Crystal record: VCo3Te4 (P-43m)

VCo3Te4 was modelled from VCo3Se4 (P-43m) by replacing Se by Te.

How was it computed?
The geometry is from r2SCAN (our DFT code, 500 eV cutoff) under symmetry constraints. Values from the hybrid HSE06 (our DFT code), PBEsol (our DFT code) and the machine-learned potential PET-OMat-S follow a separate relaxation.

Computing times, on virtual CPUs of a shared AMD EPYC server
Method | k-points | One run
r2SCAN (our DFT code) | 7×7×7 | 60 s on 1 CPU
r2SCAN (VASP) | 7×7×7 | not given
PBEsol (our DFT code) | 7×7×7 | 26 s on 1 CPU
rMGGAC (VASP) | 7×7×7 | not given
rSCAN (VASP) | 7×7×7 | not given
HSE12s (VASP) | 4×4×4 | not given
HSE06 (our DFT code) | 7×7×7 | 51 s on 8 CPUs
PET-OMat-S | n/a | under 1 s on 1 CPU
One run is the wall time to compute the 8-atom cell from scratch, at fixed geometry with those k-points, plus any analysis of its bands, orbitals and charges, which differs between methods.

The properties listed below are for a state with no moment on Co.

What does the calculation predict?
Property | r2SCAN | HSE06 | PBEsol | PET-OMat-S
Formation energy (eV/atom) | 0.006 | 0.186 | −0.058 | −0.060
Volume per atom (Å³) | 22.15 | 21.47 | 21.08 | 23.06
Bulk modulus (GPa) | n/a | 46 | 56 | 32
Shear modulus (GPa) | n/a | 15 | 20 | 8
Debye temperature from elasticity (K) | n/a | 175 | 198 | 130
Highest TO phonon at Γ (cm⁻¹) | 292 | 297 | 290 | 275

It has no band gap in r2SCAN. It has none in HSE06 either.

What is known of its stability?
At 0 K, r2SCAN finds no imaginary vibration at the zone centre, though HSE06 finds a vibration that is very soft or unstable.

Where are the atoms?
data_VCo3Te4
_symmetry_space_group_name_H-M 'P-43m'
_symmetry_Int_Tables_number 215
_cell_length_a 5.616
_cell_length_b 5.616
_cell_length_c 5.616
_cell_angle_alpha 90
_cell_angle_beta 90
_cell_angle_gamma 90
loop_
_atom_site_label
_atom_site_fract_x
_atom_site_fract_y
_atom_site_fract_z
V1 0.5 0.5 0.5
Co1 0 0.5 0.5
Te1 0.2372 0.2372 0.2372